Relaxed structures: WMoGe2Si2

Films of WMoGe2Si2 with (010) faces were cut to different thicknesses. Each has the bulk's composition, and bare surfaces. Indices refer to the conventional cell of the ordered crystal (Cmmm). The in-plane lattice was held at the bulk's, and all atoms relaxed.

The (010) surface of WMoGe2Si2 (Cmmm), 4.0 Å film, relaxed in PBE (Quantum ESPRESSO):
6
Lattice="4.6398 0 0 0 4.6494 0 0 0 15.6743" pbc="T T F"
Ge 0 0 6.482
Si 2.32 2.325 6.643
Mo 2.32 0 7.837
W 0 2.325 7.837
Si 2.32 2.325 9.031
Ge 0 0 9.193

The (010) surface of WMoGe2Si2 (Cmmm), 8.1 Å film, relaxed in PBE (Quantum ESPRESSO):
12
Lattice="4.6398 0 0 0 4.6494 0 0 0 19.7141" pbc="T T F"
Ge 0 0 6.235
Si 2.32 2.325 6.803
W 0 2.325 7.835
Mo 2.32 0 7.935
Ge 0 0 9.104
Si 2.32 2.325 9.226
Si 2.32 0 10.488
Ge 0 2.325 10.61
Mo 2.32 2.325 11.779
W 0 0 11.879
Si 2.32 0 12.911
Ge 0 2.325 13.479

The (010) surface of WMoGe2Si2 (Cmmm), 12.1 Å film, relaxed in PBE (Quantum ESPRESSO):
18
Lattice="4.6398 0 0 0 4.6494 0 0 0 23.7538" pbc="T T F"
Ge 0 0 6.221
Si 2.32 2.325 6.799
W 0 2.325 7.826
Mo 2.32 0 7.927
Ge 0 0 9.1
Si 2.32 2.325 9.214
Ge 0 2.325 10.534
Si 2.32 0 10.569
W 0 0 11.877
Mo 2.32 2.325 11.877
Si 2.32 0 13.185
Ge 0 2.325 13.22
Si 2.32 2.325 14.54
Ge 0 0 14.654
Mo 2.32 0 15.827
W 0 2.325 15.928
Si 2.32 2.325 16.955
Ge 0 0 17.532

The (010) surface of WMoGe2Si2 (Cmmm), 16.2 Å film, relaxed in PBE (Quantum ESPRESSO):
24
Lattice="4.6398 0 0 0 4.6494 0 0 0 27.7935" pbc="T T F"
Ge 0 0 6.211
Si 2.32 2.325 6.802
W 0 2.325 7.831
Mo 2.32 0 7.928
Ge 0 0 9.092
Si 2.32 2.325 9.221
Ge 0 2.325 10.53
Si 2.32 0 10.565
W 0 0 11.867
Mo 2.32 2.325 11.875
Si 2.32 0 13.16
Ge 0 2.325 13.214
Ge 0 0 14.58
Si 2.32 2.325 14.634
Mo 2.32 0 15.918
W 0 2.325 15.927
Si 2.32 2.325 17.229
Ge 0 0 17.264
Si 2.32 0 18.573
Ge 0 2.325 18.702
Mo 2.32 2.325 19.865
W 0 0 19.963
Si 2.32 0 20.991
Ge 0 2.325 21.583
